Triclinic Lu2Sc4TaO12 from first principles

Lu2Sc4TaO12 was modelled from Sc6TaO12 (R-3) by replacing 33.3% of the Sc by Lu in an ordered pattern.

Structure relaxed by r2SCAN in a DFT program. Relaxed separately: the hybrid HSE06 and PBEsol.

Computing times, on virtual CPUs of a shared AMD EPYC server
Method | k-points | One run
r2SCAN | 5×5×5 | 2.7 min on 2 CPUs
PBEsol | 5×5×5 | 3 min on 1 CPU
HSE06 | 5×5×5 | 2.2 min on 8 CPUs
One run is the wall time to compute the 19-atom cell from scratch, at fixed geometry with those k-points, plus any analysis of its bands, orbitals and charges, which differs between methods.

HSE06 tends to make a metal's bands too wide and its moments too large, so a GGA is often nearer to measurement. The density of states is a broadened average over interpolated bands, and can be 20% or more from the value at the Fermi level itself. A review of the runs doubts the density of states, as the average over energy may be far from the value at the Fermi level itself, and can even change the other way.

The crystal is triclinic (P1). Its primitive cell in extended XYZ format, in Å:
19
Lattice="4.7464 2.7068 2.9977 -4.689 2.6942 2.9177 0.0177 -5.3792 2.9375" pbc="T T T"
O -0.992 -4.054 4.037
O 1.026 4.126 4.79
O -2.964 2.934 3.93
O 3.04 -2.895 4.956
O 4.139 1.115 4.028
O -4.108 -1.088 4.865
O -1.152 1.559 5.329
O 1.144 -1.459 3.501
O 2.02 0.209 5.347
O -1.842 -0.227 3.467
O -0.666 -1.774 5.309
O 0.791 1.741 3.488
Sc -1.276 1.73 3.159
Sc 1.398 -1.707 5.692
Sc 2.24 0.343 3.17
Sc -0.8 -2.093 3.115
Lu -2.19 -0.36 5.735
Lu 0.877 2.102 5.721
Ta -0.011 -0.004 0.037

Property | r2SCAN | HSE06 | PBEsol
Formation energy (eV/atom) | −3.598 | −3.414 | −3.380
Volume per atom (Å³) | 11.84 | 11.87 | 11.69
Bulk modulus (GPa) | n/a | n/a | 170
Density of states within 0.4 eV of E_F (states/eV per atom) | 0.55 | 0.26 | 0.55
Shear modulus (GPa) | n/a | n/a | 70
Debye temperature from elasticity (K) | n/a | n/a | 474

It has no band gap in r2SCAN, and the states at the Fermi level are mainly O p. It has none in HSE06 either.

At 0 K, r2SCAN finds no imaginary vibration at the zone centre. Its r2SCAN energy of mixing from Sc6TaO12 and Lu6TaO12 in the R-3 structure is +5 meV/atom.